Relaxed structures: BaSc2S3

Films of BaSc2S3 with (11-20) faces were cut to different thicknesses. Each has the bulk's composition, and bare surfaces. Indices refer to the conventional cell of the ordered crystal (P-3m1). The in-plane lattice was held at the bulk's, and all atoms relaxed.

BaSc2S3 (P-3m1), relaxed in r2SCAN (our DFT code):
{"group": "P-3m1", "cell": {"a": 3.848, "c": 10.058}, "sites": [["Ba", "1a", 0, 0, 0], ["S", "1b", 0, 0, 0.5], ["S", "2d", "1/3", "2/3", 0.2152], ["Sc", "2d", "1/3", "2/3", 0.6461]]}

BaSc2S3 (P-3m1), relaxed in r2SCAN+SOC (our DFT code):
{"group": "P-3m1", "cell": {"a": 3.848, "c": 10.056}, "sites": [["Ba", "1a", 0, 0, 0], ["S", "1b", 0, 0, 0.5], ["S", "2d", "1/3", "2/3", 0.2151], ["Sc", "2d", "1/3", "2/3", 0.646]]}

The (11-20) surface of BaSc2S3 (P-3m1), 3.8 Å film, relaxed in r2SCAN (our DFT code):
12
Lattice="10.0573 0 0 0 6.6646 0 0 0 14.8976" pbc="T T F"
Ba 0 3.332 6.141
S 8.17 0.425 6.392
S 5.029 3.332 6.421
S 1.888 6.24 6.392
Sc 3.455 1.457 7.221
Sc 6.603 5.208 7.221
Sc 6.603 1.875 7.676
Sc 3.455 4.789 7.676
S 5.029 0 8.477
S 1.888 2.907 8.506
S 8.17 3.757 8.506
Ba 0 0 8.757

The (11-20) surface of BaSc2S3 (P-3m1), 3.8 Å film, relaxed in PBEsol (our DFT code):
12
Lattice="9.9283 0 0 0 6.571 0 0 0 14.8976" pbc="T T F"
Ba 0 3.285 6.151
S 8.093 0.456 6.4
S 4.964 3.285 6.448
S 1.836 6.115 6.4
Sc 3.389 1.418 7.195
Sc 6.539 5.153 7.195
Sc 6.539 1.868 7.703
Sc 3.389 4.703 7.703
S 4.964 0 8.45
S 1.836 2.83 8.497
S 8.093 3.741 8.497
Ba 0 0 8.747

The (11-20) surface of BaSc2S3 (P-3m1), 3.8 Å film, relaxed in r2SCAN+SOC (our DFT code):
12
Lattice="10.0565 0 0 0 6.665 0 0 0 14.8976" pbc="T T F"
Ba 0 3.332 6.14
S 8.17 0.425 6.392
S 5.028 3.332 6.422
S 1.887 6.24 6.392
Sc 3.453 1.457 7.221
Sc 6.604 5.208 7.221
Sc 6.604 1.875 7.677
Sc 3.453 4.79 7.677
S 5.028 0 8.475
S 1.887 2.907 8.506
S 8.17 3.758 8.506
Ba 0 0 8.757

The (11-20) surface of BaSc2S3 (P-3m1), 3.8 Å film, relaxed in optB88-vdW (CP2K):
12
Lattice="10.1517 0 0 0 6.6646 0 0 0 14.8976" pbc="T T F"
Ba 0 3.332 6.052
S 8.274 0.384 6.394
S 1.878 6.281 6.394
S 5.076 3.332 6.488
Sc 3.448 1.483 7.223
Sc 6.704 5.182 7.223
Sc 6.704 1.85 7.675
Sc 3.448 4.815 7.675
S 5.076 0 8.41
S 1.878 2.949 8.504
S 8.274 3.716 8.504
Ba 0 0 8.846

The (11-20) surface of BaSc2S3 (P-3m1), 5.7 Å film, relaxed in r2SCAN (our DFT code):
18
Lattice="10.0573 0 0 0 6.6646 0 0 0 16.7953" pbc="T T F"
Ba 0 3.332 6.157
S 7.908 0.87 6.35
S 2.149 5.795 6.35
S 5.029 3.332 6.582
Sc 3.547 1.216 6.867
Sc 6.511 5.448 6.867
Ba 0 0 8.398
S 5.029 0 8.398
Sc 6.559 2.034 8.398
S 1.927 2.459 8.398
S 8.13 4.206 8.398
Sc 3.498 4.631 8.398
Sc 3.547 1.216 9.928
Sc 6.511 5.448 9.928
S 5.029 3.332 10.213
S 7.908 0.87 10.446
S 2.149 5.795 10.446
Ba 0 3.332 10.638

The (11-20) surface of BaSc2S3 (P-3m1), 5.7 Å film, relaxed in PBEsol (our DFT code):
18
Lattice="9.9283 0 0 0 6.571 0 0 0 16.7953" pbc="T T F"
Ba 0 3.285 6.216
S 7.808 0.875 6.368
S 2.12 5.696 6.368
S 4.964 3.285 6.591
Sc 3.505 1.191 6.864
Sc 6.424 5.38 6.864
Ba 0 0 8.398
S 4.964 0 8.398
Sc 6.481 2.018 8.398
S 1.91 2.405 8.398
S 8.018 4.166 8.398
Sc 3.447 4.553 8.398
Sc 3.505 1.191 9.932
Sc 6.424 5.38 9.932
S 4.964 3.285 10.205
S 7.808 0.875 10.427
S 2.12 5.696 10.427
Ba 0 3.285 10.58

The (11-20) surface of BaSc2S3 (P-3m1), 5.7 Å film, relaxed in r2SCAN+SOC (our DFT code):
18
Lattice="10.0565 0 0 0 6.665 0 0 0 16.7953" pbc="T T F"
Ba 0 3.332 6.156
S 7.908 0.87 6.35
S 2.149 5.795 6.35
S 5.028 3.332 6.581
Sc 3.547 1.216 6.866
Sc 6.51 5.449 6.866
Ba 0 0 8.398
S 5.028 0 8.398
Sc 6.558 2.036 8.398
S 1.927 2.458 8.398
S 8.13 4.207 8.398
Sc 3.499 4.629 8.398
Sc 3.547 1.216 9.929
Sc 6.51 5.449 9.929
S 5.028 3.332 10.215
S 7.908 0.87 10.446
S 2.149 5.795 10.446
Ba 0 3.332 10.639

The (11-20) surface of BaSc2S3 (P-3m1), 5.7 Å film, relaxed in optB88-vdW (CP2K):
18
Lattice="10.1517 0 0 0 6.6646 0 0 0 16.7953" pbc="T T F"
Ba 0 3.332 6.082
S 7.958 0.867 6.351
S 2.194 5.797 6.351
S 5.076 3.332 6.587
Sc 3.573 1.232 6.863
Sc 6.579 5.433 6.863
Ba 0 0 8.398
S 5.076 0 8.398
Sc 6.618 2.031 8.398
S 1.938 2.488 8.398
S 8.214 4.177 8.398
Sc 3.533 4.634 8.398
Sc 3.573 1.232 9.932
Sc 6.579 5.433 9.932
S 5.076 3.332 10.208
S 7.958 0.867 10.444
S 2.194 5.797 10.444
Ba 0 3.332 10.713

The (11-20) surface of BaSc2S3 (P-3m1), 7.6 Å film, relaxed in r2SCAN (our DFT code):
24
Lattice="10.0573 0 0 0 6.6646 0 0 0 18.6929" pbc="T T F"
Ba 0 3.332 6.136
S 7.814 0.866 6.298
S 2.243 5.799 6.298
S 5.029 3.332 6.536
Sc 3.619 1.179 6.943
Sc 6.438 5.486 6.943
Ba 0 0 8.214
Sc 6.556 2.101 8.333
S 1.981 2.394 8.338
S 8.077 4.271 8.338
Sc 3.501 4.563 8.333
S 5.029 0 8.6
S 5.029 3.332 10.093
S 8.077 0.939 10.355
Sc 3.501 1.231 10.36
Sc 6.556 5.433 10.36
S 1.981 5.726 10.355
Ba 0 3.332 10.478
Sc 6.438 2.153 11.75
Sc 3.619 4.511 11.75
S 5.029 0 12.157
S 2.243 2.467 12.395
S 7.814 4.198 12.395
Ba 0 0 12.557

The (11-20) surface of BaSc2S3 (P-3m1), 7.6 Å film, relaxed in PBEsol (our DFT code):
24
Lattice="9.9283 0 0 0 6.571 0 0 0 18.6929" pbc="T T F"
Ba 0 3.285 6.212
S 7.716 0.871 6.332
S 2.212 5.7 6.332
S 4.964 3.285 6.563
Sc 3.574 1.158 6.96
Sc 6.354 5.413 6.96
Ba 0 0 8.233
Sc 6.483 2.072 8.349
Sc 3.445 4.499 8.349
S 1.955 2.351 8.36
S 7.973 4.22 8.36
S 4.964 0 8.618
S 4.964 3.285 10.075
S 7.973 0.935 10.333
Sc 3.445 1.213 10.344
Sc 6.483 5.358 10.344
S 1.955 5.636 10.333
Ba 0 3.285 10.46
Sc 6.354 2.127 11.733
Sc 3.574 4.444 11.733
S 4.964 0 12.13
S 2.212 2.414 12.361
S 7.716 4.157 12.361
Ba 0 0 12.481

The (11-20) surface of BaSc2S3 (P-3m1), 7.6 Å film, relaxed in r2SCAN+SOC (our DFT code):
24
Lattice="10.0565 0 0 0 6.665 0 0 0 18.6929" pbc="T T F"
Ba 0 3.332 6.138
S 7.815 0.868 6.301
S 2.241 5.797 6.301
S 5.028 3.332 6.537
Sc 3.618 1.179 6.94
Sc 6.439 5.486 6.94
Ba 0 0 8.215
Sc 6.554 2.103 8.332
S 1.982 2.392 8.339
S 8.075 4.272 8.339
Sc 3.502 4.562 8.332
S 5.028 0 8.598
S 5.028 3.332 10.095
S 8.075 0.94 10.354
Sc 3.502 1.23 10.361
Sc 6.554 5.435 10.361
S 1.982 5.725 10.354
Ba 0 3.332 10.478
Sc 6.439 2.154 11.753
Sc 3.618 4.511 11.753
S 5.028 0 12.156
S 2.241 2.464 12.392
S 7.815 4.2 12.392
Ba 0 0 12.555

The (11-20) surface of BaSc2S3 (P-3m1), 7.6 Å film, relaxed in optB88-vdW (CP2K):
24
Lattice="10.1517 0 0 0 6.6646 0 0 0 18.6929" pbc="T T F"
Ba 0 3.332 6.082
S 7.864 0.873 6.302
S 2.288 5.792 6.302
S 5.076 3.332 6.548
Sc 3.655 1.182 6.935
Sc 6.496 5.482 6.935
Ba 0 0 8.213
Sc 6.614 2.095 8.323
S 2.018 2.404 8.33
S 8.134 4.261 8.33
Sc 3.537 4.569 8.323
S 5.076 0 8.595
S 5.076 3.332 10.098
S 8.134 0.928 10.362
Sc 3.537 1.237 10.37
Sc 6.614 5.428 10.37
S 2.018 5.736 10.362
Ba 0 3.332 10.48
Sc 6.496 2.15 11.758
Sc 3.655 4.515 11.758
S 5.076 0 12.145
S 2.288 2.46 12.391
S 7.864 4.205 12.391
Ba 0 0 12.611

The (11-20) surface of BaSc2S3 (P-3m1), 9.5 Å film, relaxed in r2SCAN (our DFT code):
30
Lattice="10.0573 0 0 0 6.6646 0 0 0 20.5906" pbc="T T F"
Ba 0 3.332 6.127
S 7.839 0.899 6.303
S 2.218 5.766 6.303
S 5.029 3.332 6.559
Sc 3.622 1.176 6.902
Sc 6.435 5.489 6.902
Ba 0 0 8.226
Sc 6.559 2.088 8.278
S 2.025 2.363 8.307
S 8.033 4.302 8.307
Sc 3.498 4.577 8.278
S 5.029 0 8.533
S 7.973 1.039 10.295
Sc 3.507 1.157 10.295
Ba 0 3.332 10.295
S 5.029 3.332 10.295
Sc 6.55 5.507 10.295
S 2.085 5.626 10.295
S 5.029 0 12.057
Sc 6.559 2.088 12.313
S 2.025 2.363 12.283
S 8.033 4.302 12.283
Sc 3.498 4.577 12.313
Ba 0 0 12.365
Sc 3.622 1.176 13.689
Sc 6.435 5.489 13.689
S 5.029 3.332 14.032
S 7.839 0.899 14.288
S 2.218 5.766 14.288
Ba 0 3.332 14.464

The (11-20) surface of BaSc2S3 (P-3m1), 9.5 Å film, relaxed in PBEsol (our DFT code):
30
Lattice="9.9283 0 0 0 6.571 0 0 0 20.5906" pbc="T T F"
Ba 0 3.285 6.219
S 7.74 0.907 6.36
S 2.188 5.664 6.36
S 4.964 3.285 6.596
Sc 3.577 1.148 6.932
Sc 6.351 5.423 6.932
Ba 0 0 8.265
Sc 6.477 2.074 8.324
S 1.999 2.319 8.339
S 7.929 4.252 8.339
Sc 3.451 4.497 8.324
S 4.964 0 8.567
S 7.873 1.032 10.295
Sc 3.447 1.149 10.295
Ba 0 3.285 10.295
S 4.964 3.285 10.295
Sc 6.481 5.422 10.295
S 2.055 5.539 10.295
S 4.964 0 12.023
Ba 0 0 12.325
Sc 6.477 2.074 12.266
S 1.999 2.319 12.251
S 7.929 4.252 12.251
Sc 3.451 4.497 12.266
Sc 3.577 1.148 13.659
Sc 6.351 5.423 13.659
S 4.964 3.285 13.994
S 7.74 0.907 14.23
S 2.188 5.664 14.23
Ba 0 3.285 14.372

The (11-20) surface of BaSc2S3 (P-3m1), 9.5 Å film, relaxed in r2SCAN+SOC (our DFT code):
30
Lattice="10.0565 0 0 0 6.665 0 0 0 20.5906" pbc="T T F"
Ba 0 3.332 6.125
S 7.84 0.901 6.303
S 2.217 5.764 6.303
S 5.028 3.332 6.558
Sc 3.621 1.175 6.898
Sc 6.435 5.49 6.898
Ba 0 0 8.225
Sc 6.559 2.089 8.277
S 2.025 2.362 8.307
S 8.031 4.303 8.307
Sc 3.498 4.576 8.277
S 5.028 0 8.531
S 7.971 1.04 10.295
Sc 3.508 1.156 10.295
Ba 0 3.332 10.295
S 5.028 3.332 10.295
Sc 6.549 5.509 10.295
S 2.085 5.625 10.295
S 5.028 0 12.059
Sc 6.559 2.089 12.314
S 2.025 2.362 12.284
S 8.031 4.303 12.284
Sc 3.498 4.576 12.314
Ba 0 0 12.365
Sc 3.621 1.175 13.692
Sc 6.435 5.49 13.692
S 5.028 3.332 14.033
S 7.84 0.901 14.287
S 2.217 5.764 14.287
Ba 0 3.332 14.466

The (11-20) surface of BaSc2S3 (P-3m1), 9.5 Å film, relaxed in optB88-vdW (CP2K):
30
Lattice="10.1517 0 0 0 6.6646 0 0 0 20.5906" pbc="T T F"
Ba 0 3.332 6.074
S 7.88 0.909 6.305
S 2.272 5.756 6.305
S 5.076 3.332 6.563
Sc 3.662 1.169 6.89
Sc 6.49 5.495 6.89
Ba 0 0 8.212
Sc 6.615 2.091 8.284
S 2.067 2.367 8.304
S 8.085 4.297 8.304
Sc 3.537 4.573 8.284
S 5.076 0 8.538
S 8.023 1.036 10.295
Sc 3.544 1.167 10.295
Ba 0 3.332 10.295
S 5.076 3.332 10.295
Sc 6.608 5.498 10.295
S 2.128 5.629 10.295
S 5.076 0 12.053
Sc 6.615 2.091 12.306
S 2.067 2.367 12.287
S 8.085 4.297 12.287
Sc 3.537 4.573 12.306
Ba 0 0 12.378
Sc 3.662 1.169 13.701
Sc 6.49 5.495 13.701
S 5.076 3.332 14.027
S 7.88 0.909 14.285
S 2.272 5.756 14.285
Ba 0 3.332 14.517
